Relaxed structures: MgCd2Hg2Te5

Hydrostatic pressure was applied to MgCd2Hg2Te5. The atoms and the lattice relaxed at each pressure.

MgCd2Hg2Te5 (C2/m), unstable to distortion according to a learned potential, relaxed in r2SCAN (VASP):
{"group": "C2/m", "cell": {"a": 14.259, "b": 4.247, "c": 10.506, "beta": 117.77}, "sites": [["Cd", "4i", 0.1986, 0, 0.3033], ["Hg", "4i", 0.1002, 0.5, 0.8985], ["Mg", "2c", 0, 0, 0.5], ["Te", "2a", 0, 0, 0], ["Te", "4i", 0.1048, 0.5, 0.4123], ["Te", "4i", 0.1896, 0, 0.7869]]}

MgCd2Hg2Te5 (C2/m), unstable to distortion according to a learned potential, relaxed in PBEsol (VASP):
{"group": "C2/m", "cell": {"a": 14.097, "b": 4.204, "c": 10.365, "beta": 118.36}, "sites": [["Cd", "4i", 0.1981, 0, 0.3014], ["Hg", "4i", 0.1001, 0.5, 0.8987], ["Mg", "2c", 0, 0, 0.5], ["Te", "2a", 0, 0, 0], ["Te", "4i", 0.1038, 0.5, 0.4099], ["Te", "4i", 0.1927, 0, 0.7899]]}

MgCd2Hg2Te5 (C2/m), at 2 GPa, relaxed in r2SCAN (VASP):
{"group": "C2/m", "cell": {"a": 14.09, "b": 4.203, "c": 10.384, "beta": 118.15}, "sites": [["Cd", "4i", 0.1977, 0, 0.3022], ["Hg", "4i", 0.1011, 0.5, 0.8996], ["Mg", "2c", 0, 0, 0.5], ["Te", "2a", 0, 0, 0], ["Te", "4i", 0.1034, 0.5, 0.4113], ["Te", "4i", 0.1912, 0, 0.7879]]}

MgCd2Hg2Te5 (C2/m), at 2 GPa, relaxed in PBEsol (VASP):
{"group": "C2/m", "cell": {"a": 13.945, "b": 4.161, "c": 10.252, "beta": 118.59}, "sites": [["Cd", "4i", 0.1974, 0, 0.3009], ["Hg", "4i", 0.1008, 0.5, 0.8994], ["Mg", "2c", 0, 0, 0.5], ["Te", "2a", 0, 0, 0], ["Te", "4i", 0.1028, 0.5, 0.4094], ["Te", "4i", 0.1937, 0, 0.7902]]}

MgCd2Hg2Te5 (C2/m), at 4 GPa, relaxed in r2SCAN (VASP):
{"group": "C2/m", "cell": {"a": 13.951, "b": 4.165, "c": 10.282, "beta": 118.39}, "sites": [["Cd", "4i", 0.1971, 0, 0.3017], ["Hg", "4i", 0.1017, 0.5, 0.9003], ["Mg", "2c", 0, 0, 0.5], ["Te", "2a", 0, 0, 0], ["Te", "4i", 0.1025, 0.5, 0.4106], ["Te", "4i", 0.1923, 0, 0.7882]]}

MgCd2Hg2Te5 (C2/m), at 4 GPa, relaxed in PBEsol (VASP):
{"group": "C2/m", "cell": {"a": 13.817, "b": 4.123, "c": 10.155, "beta": 118.73}, "sites": [["Cd", "4i", 0.1969, 0, 0.3007], ["Hg", "4i", 0.1012, 0.5, 0.8998], ["Mg", "2c", 0, 0, 0.5], ["Te", "2a", 0, 0, 0], ["Te", "4i", 0.1021, 0.5, 0.4091], ["Te", "4i", 0.1943, 0, 0.7902]]}

MgCd2Hg2Te5 (C2/m), at 8 GPa, relaxed in r2SCAN (VASP):
{"group": "C2/m", "cell": {"a": 13.725, "b": 4.1, "c": 10.111, "beta": 118.66}, "sites": [["Cd", "4i", 0.1962, 0, 0.3012], ["Hg", "4i", 0.1024, 0.5, 0.901], ["Mg", "2c", 0, 0, 0.5], ["Te", "2a", 0, 0, 0], ["Te", "4i", 0.1013, 0.5, 0.4099], ["Te", "4i", 0.1934, 0, 0.7884]]}

MgCd2Hg2Te5 (C2/m), at 8 GPa, relaxed in PBEsol (VASP):
{"group": "C2/m", "cell": {"a": 13.604, "b": 4.06, "c": 9.995, "beta": 118.91}, "sites": [["Cd", "4i", 0.196, 0, 0.3006], ["Hg", "4i", 0.102, 0.5, 0.9003], ["Mg", "2c", 0, 0, 0.5], ["Te", "2a", 0, 0, 0], ["Te", "4i", 0.1011, 0.5, 0.4089], ["Te", "4i", 0.195, 0, 0.7898]]}
